Crystal record: GeNiSi (F-43m)

This crystal was derived from PtNiSi (F-43m; itself made from NiSi2 by substitution) by replacing Pt by Co, then replacing Co by Ge.

We optimised the atoms and lattice with plane-wave PBEsol in VASP, keeping the symmetry. For comparison we relaxed it with the machine-learned potential PET-OMat-S.

Computing times, on virtual CPUs of a shared server
Method | k-points | One run
PBEsol (VASP) | 11×11×11 | 27 s on 1 CPU
PET-OMat-S | n/a | under 1 s on 1 CPU
One run is the wall time to compute the 3-atom cell from scratch, at fixed geometry with those k-points, plus any analysis of its bands, orbitals and charges, which differs between methods.

The density of states is a broadened average over interpolated bands, and can be 20% or more from the value at the Fermi level itself. The properties listed below are for a state with no moment on Ni. The Fermi velocity is from interpolated bands, which at times puts it 10 to 20% too low.

The crystal is cubic (F-43m). Its primitive cell in fractional coordinates:
a, b, c = 3.916, 3.916, 3.916 Å; α, β, γ = 60°, 60°, 60°
Si 0.75 0.75 0.75
Ni 0 0 0
Ge 0.25 0.25 0.25

Property | PBEsol | PET-OMat-S
Formation energy (eV/atom) | −0.302 | −0.227
Volume per atom (Å³) | 14.16 | 14.51
Bulk modulus (GPa) | 138 | 131
Density of states at E_F (states/eV per atom) | 0.33 | n/a
Shear modulus (GPa) | 41 | 30
Debye temperature from elasticity (K) | 358 | 306
Highest phonon at Γ (cm⁻¹) | 274 | 253
Mean Fermi velocity (10⁵ m/s) | 7.6 | n/a

It has no band gap in PBEsol.

At 0 K, PBEsol finds no imaginary vibration at the zone centre.